Computed properties of RuVO3 (R-3)

RuVO3 was built from TiAlO3 (R-3) by replacing Ti by Ru, then replacing Al by V.

Method
PBEsol: plane-wave DFT (VASP), gave the structure
SevenNet-0: machine-learned potential, relaxed for itself

Computing times, on virtual CPUs of a shared Intel Xeon server
Method | k-points | One run
PBEsol (VASP) | 8×8×8 | not given
r2SCAN (VASP) | 8×8×8 | not given
HSE06 (VASP) | 5×5×5 | not given
SevenNet-0 | n/a | under 1 s on 1 CPU
PBEsol+DMFT (w2dynamics) | 8×8×8 | 12 min on 8 CPUs
One run is the wall time to compute the 10-atom cell from scratch, at fixed geometry with those k-points, plus any analysis of its bands, orbitals and charges, which differs between methods. DMFT's k-points and times are for primitive cells, which can have fewer atoms, and one run covers its bands and all the iterations of its loop.

A machine-learned potential finds that this structure, once disturbed, distorts and gains at least 7 meV per atom. PBEsol often misses the gap of magnetic compounds like this one. The density of states is a broadened average over interpolated bands, and can be 20% or more from the value at the Fermi level itself. Bulk RuVO3 was computed with parallel spins. At its relaxed geometry under PBEsol, one antiparallel start ends about 20 meV per magnetic atom higher, and no other order was tried. A review of the runs doubts the spin moment per atom from PBEsol (VASP), as the smearing may have much effect on the result. A review of the runs doubts the density of states from PBEsol (VASP), as the average over energy may be far from the value at the Fermi level itself, and can even change the other way.

Structure
{"space_group": "R-3 (No. 148, hexagonal axes)", "abc_angstrom": [5.049, 5.049, 13.454], "angles": [90, 90, 120], "sites": [["O", "18f", 0.3352, 0.0068, 0.0862], ["V", "6c", 0, 0, 0.1588], ["Ru", "6c", 0, 0, 0.339]]}

Properties
Property | PBEsol | SevenNet-0
Formation energy (eV/atom) | −1.613 | n/a
Spin moment per atom (μB) | 0.20 | n/a
Volume per atom (Å³) | 9.90 | 10.79
Density of states at E_F (states/eV per atom) | 0.62 | n/a

It has no band gap in PBEsol, and the states at the Fermi level are mainly V d and Ru d. Dynamical mean-field theory (PBEsol+DMFT in w2dynamics; U = 4.8 eV and J = 0.62 eV on Ru d; U = 5.8 eV and J = 0.64 eV on V d; a static U of 8 eV on O p) describes the paramagnet at 600 K. Such results depend on U and J, and some true Mott insulators stay metals. The paramagnet is a metal whose quasiparticles are damped, so its mass enhancement is rough. It has a mass enhancement of 2.3 and unscreened d moments of up to 0.8 μB.

Stability
At 0 K, SevenNet-0 finds it unstable against strain.